Relaxed structures: LiPtGa2

In LiPtGa2, every Ga atom was replaced by Cd or In. Each began in the structure of LiPtGa2, and the atoms and the lattice relaxed within its symmetry.

LiPtGa2 (Fm-3m), relaxed in PBEsol (GPAW):
{"group": "Fm-3m", "cell": {"a": 6.105}, "sites": [["Ga", "8c", 0.25, 0.25, 0.25], ["Li", "4b", 0, 0, 0.5], ["Pt", "4a", 0, 0, 0]]}

LiPtGa2 (Fm-3m), relaxed in SCAN (VASP):
{"group": "Fm-3m", "cell": {"a": 6.031}, "sites": [["Ga", "8c", 0.25, 0.25, 0.25], ["Li", "4b", 0, 0, 0.5], ["Pt", "4a", 0, 0, 0]]}

LiPtCd2 (Fm-3m), relaxed in SCAN (VASP):
{"group": "Fm-3m", "cell": {"a": 6.449}, "sites": [["Cd", "8c", 0.25, 0.25, 0.25], ["Li", "4b", 0, 0, 0.5], ["Pt", "4a", 0, 0, 0]]}

LiPtCd2 (Fm-3m), relaxed in PBE (CP2K):
{"group": "Fm-3m", "cell": {"a": 6.571}, "sites": [["Cd", "8c", 0.25, 0.25, 0.25], ["Li", "4b", 0, 0, 0.5], ["Pt", "4a", 0, 0, 0]]}

LiPtIn2 (Fm-3m), relaxed in SCAN (VASP):
{"group": "Fm-3m", "cell": {"a": 6.47}, "sites": [["In", "8c", 0.25, 0.25, 0.25], ["Li", "4b", 0, 0, 0.5], ["Pt", "4a", 0, 0, 0]]}

LiPtIn2 (Fm-3m), relaxed in PBE (CP2K):
{"group": "Fm-3m", "cell": {"a": 6.645}, "sites": [["In", "8c", 0.25, 0.25, 0.25], ["Li", "4b", 0, 0, 0.5], ["Pt", "4a", 0, 0, 0]]}

LiPtCd2 (Fm-3m), held on the lattice of LiPtGa2, relaxed in PBEsol (GPAW):
{"group": "Fm-3m", "cell": {"a": 6.105}, "sites": [["Cd", "8c", 0.25, 0.25, 0.25], ["Li", "4b", 0, 0, 0.5], ["Pt", "4a", 0, 0, 0]]}

LiPtCd2 (Fm-3m), held on the lattice of LiPtGa2, relaxed in SCAN (VASP):
{"group": "Fm-3m", "cell": {"a": 6.031}, "sites": [["Cd", "8c", 0.25, 0.25, 0.25], ["Li", "4b", 0, 0, 0.5], ["Pt", "4a", 0, 0, 0]]}

LiPtCd2 (Fm-3m), held on the lattice of LiPtGa2, relaxed in PBE (CP2K):
{"group": "Fm-3m", "cell": {"a": 6.193}, "sites": [["Cd", "8c", 0.25, 0.25, 0.25], ["Li", "4b", 0, 0, 0.5], ["Pt", "4a", 0, 0, 0]]}
